Crystal record: SrMoS4 (I41/amd)

This crystal was built from BaMoO4 (I41/amd) by replacing Ba by Sr, then replacing O by S.

HSE06: hybrid DFT (VASP), gave the structure
r2SCAN: meta-GGA DFT (VASP), relaxed for itself
PET-OMAD-S: machine-learned potential, relaxed for itself
LAK: meta-GGA DFT (VASP), relaxed for itself

Computing times, on virtual CPUs of a shared Intel Xeon server
Method | k-points | One run
HSE06 (VASP) | 3×3×3 | not given
r2SCAN (VASP) | 5×5×5 | not given
LAK (VASP) | 5×5×5 | not given
TASK (GPAW) | 5×5×5 | 12 min on 2 CPUs
B3PW91 (VASP) | 3×3×3 | not given
PET-OMAD-S | n/a | under 1 s on 1 CPU
One run is the wall time to compute the 12-atom cell from scratch, at fixed geometry with those k-points, plus any analysis of its bands, orbitals and charges, which differs between methods. Semilocal runs correct the energies, forces and stresses of HSE06 (VASP) for a coarse k-mesh, and a single run's time leaves them out.

The formation energy's elemental references include the S8 molecule. The HSE06 k-mesh is coarse, which can put its gap about 0.05 eV off.

{"space_group": "I41/amd (No. 141, origin choice 1)", "abc_angstrom": [9.615, 9.615, 7.63], "angles": [90, 90, 90], "sites": [["S", "16h", 0.3186, 0, 0.0809], ["Mo", "4b", 0, 0, 0.5], ["Sr", "4a", 0, 0, 0]]}

Property | HSE06 | r2SCAN | PET-OMAD-S | LAK
Band gap (eV) | 1.84 | 1.25 | n/a | 1.31
Formation energy (eV/atom) | −1.018 | −1.171 | n/a | −1.249
Volume per atom (Å³) | 29.39 | 29.18 | 28.05 | 29.56
Harmonic-mean electron mass (m_e) | 0.591 | 0.595 | n/a | 0.622
Harmonic-mean hole mass (m_e) | 1.91 | 2.09 | n/a | 2.22

In HSE06 the gap is nearly direct; the conduction edge is mainly Mo d.

At 0 K, PET-OMAD-S finds it unstable, with imaginary vibration at the zone centre (down to 34i cm⁻¹).